Relaxed structures: Li3AsO4

Biaxial strain was applied to Li3AsO4 in the (001) plane. Positive strain is tensile. The atoms and the rest of the lattice relaxed, so that the only stress is the imposed one.

Li3AsO4 (Pnma), -1.5% biaxial strain in the (001) plane, relaxed in PBE (VASP):
{"group": "Pnma", "cell": {"a": 10.728, "b": 6.248, "c": 5.206}, "sites": [["As", "4c", 0.0867, 0.75, 0.8133], ["Li", "4c", 0.0776, 0.25, 0.6917], ["Li", "8d", 0.1655, 0.506, 0.3135], ["O", "4c", 0.063, 0.25, 0.3022], ["O", "4c", 0.0862, 0.75, 0.1452], ["O", "8d", 0.1637, 0.5267, 0.7021]]}

Li3AsO4 (Pnma), -0.75% biaxial strain in the (001) plane, relaxed in PBE (VASP):
{"group": "Pnma", "cell": {"a": 10.81, "b": 6.295, "c": 5.176}, "sites": [["As", "4c", 0.0868, 0.75, 0.8129], ["Li", "4c", 0.0775, 0.25, 0.6929], ["Li", "8d", 0.1654, 0.5049, 0.3118], ["O", "4c", 0.0623, 0.25, 0.3013], ["O", "4c", 0.0865, 0.75, 0.1469], ["O", "8d", 0.1633, 0.5276, 0.7024]]}

Li3AsO4 (Pnma), +0.75% biaxial strain in the (001) plane, relaxed in PBE (VASP):
{"group": "Pnma", "cell": {"a": 10.973, "b": 6.39, "c": 5.117}, "sites": [["As", "4c", 0.0871, 0.75, 0.8119], ["Li", "4c", 0.0772, 0.25, 0.695], ["Li", "8d", 0.1651, 0.503, 0.3085], ["O", "4c", 0.0608, 0.25, 0.2998], ["O", "4c", 0.0871, 0.75, 0.1501], ["O", "8d", 0.1626, 0.5297, 0.7029]]}

Li3AsO4 (Pnma), +1.5% biaxial strain in the (001) plane, relaxed in PBE (VASP):
{"group": "Pnma", "cell": {"a": 11.055, "b": 6.438, "c": 5.089}, "sites": [["As", "4c", 0.0872, 0.75, 0.8114], ["Li", "4c", 0.0769, 0.25, 0.6956], ["Li", "8d", 0.165, 0.5023, 0.3068], ["O", "4c", 0.0601, 0.25, 0.2991], ["O", "4c", 0.0874, 0.75, 0.1516], ["O", "8d", 0.1623, 0.5307, 0.7029]]}

Li3AsO4 (Pnma), +1.5% biaxial strain in the (001) plane, other dimensions held, relaxed in PBE (VASP):
{"group": "Pnma", "cell": {"a": 11.055, "b": 6.438, "c": 5.146}, "sites": [["As", "4c", 0.0873, 0.75, 0.8105], ["Li", "4c", 0.0764, 0.25, 0.6948], ["Li", "8d", 0.1648, 0.5028, 0.3073], ["O", "4c", 0.0597, 0.25, 0.3012], ["O", "4c", 0.0872, 0.75, 0.1473], ["O", "8d", 0.1624, 0.5309, 0.702]]}
